Crystal record: Sc2InGaO6 (P1)

Sc2InGaO6 was derived from Sc2InGaO6 (Cm; itself made from Ga2O3 by substitution) by rearranging the Sc and In atoms into a pattern of space group P1.

How was it computed?
PBE: plane-wave DFT, gave the structure
HSE06: hybrid DFT, at the PBE geometry
SevenNet-0: machine-learned potential, relaxed for itself

Computing times, on virtual CPUs of a shared Intel Xeon (Granite Rapids) server
Method | k-points | Work | Runs | Total CPU time
PBE | 4×4×4 | 4 cells of 20 atoms, relaxed, some with phonons | 144 | 2.7 h
r2SCAN | 4×4×4 | 4 cells of 20 atoms, fixed geometry | 14 | 14 min
HSE06 | 2×2×2 | 4 cells of 20 atoms, fixed geometry | 4 | 19 min
SevenNet-0 | n/a | 4 cells of 20 atoms, relaxed, some with phonons and elastic constants | 283 | 3.7 min
This crystal was computed as one of a series. A total includes any relaxation, mostly from another method's geometry, and further runs for band edges, spin states, other properties or references, whose cells and meshes can differ.

Where are the atoms?
The crystal is triclinic (P1). Its primitive cell in extended XYZ format, in Å:
20
Lattice="1.3986 -1.4908 5.6915 6.3971 0.3453 -0.1346 3.5779 7.0278 -0.1007" pbc="T T T"
O 6.447 0.298 5.259
O 3.118 0.135 5.34
O 5.053 5.592 0.14
O 8.092 5.772 0.077
O 6.474 3.452 1.625
O 3.287 3.23 1.605
O 4.698 2.554 3.832
O 7.904 2.676 3.752
O 5.42 5.259 3.241
O 8.551 5.367 3.105
O 6.429 0.711 2.264
O 3.174 0.508 2.339
Sc 6.602 5.523 1.436
Sc 7.956 0.472 3.969
Sc 4.965 2.118 1.534
Sc 1.749 1.937 1.615
In 3.42 5.369 1.452
In 4.742 0.305 4.046
Ga 6.246 3.696 3.981
Ga 9.407 3.85 3.948

Sc has 6 O at 1.99 to 2.57 Å.

What is known of its stability?
At 0 K, PBE finds no imaginary vibration at the zone centre. In PBE another ordering, of space group Cm, lies 22 meV/atom lower.

What does the calculation predict?
Property | Method and value
Band gap (eV) | PBE gives 2.67, HSE06 gives 4.25
Formation energy (eV/atom) | PBE gives −2.519, SevenNet-0 gives −2.582
Volume per atom (Å³) | PBE gives 12.49, SevenNet-0 gives 12.41
Bulk modulus (GPa) | SevenNet-0 gives 118

In PBE the gap is indirect; the valence edge is mainly O p.